Relaxed structures: SiC

Biaxial strain was applied to SiC in the (001) plane. Positive strain is tensile. The atoms and the rest of the lattice relaxed, so that the only stress is the imposed one.

SiC (Fm-3m), +1% biaxial strain in the (001) plane, relaxed in PBEsol (VASP):
{"group": "I4/mmm", "cell": {"a": 2.883, "c": 4.003}, "sites": [["C", "2b", 0, 0, 0.5], ["Si", "2a", 0, 0, 0]]}

SiC (Fm-3m), +2% biaxial strain in the (001) plane, relaxed in PBEsol (VASP):
{"group": "I4/mmm", "cell": {"a": 2.912, "c": 3.977}, "sites": [["C", "2b", 0, 0, 0.5], ["Si", "2a", 0, 0, 0]]}

SiC (Fm-3m), +3% biaxial strain in the (001) plane, relaxed in PBEsol (VASP):
{"group": "I4/mmm", "cell": {"a": 2.94, "c": 3.947}, "sites": [["C", "2b", 0, 0, 0.5], ["Si", "2a", 0, 0, 0]]}

SiC (Fm-3m), +3% biaxial strain in the (001) plane, other dimensions held, relaxed in PBEsol (VASP):
{"group": "I4/mmm", "cell": {"a": 2.94, "c": 4.037}, "sites": [["C", "2b", 0, 0, 0.5], ["Si", "2a", 0, 0, 0]]}
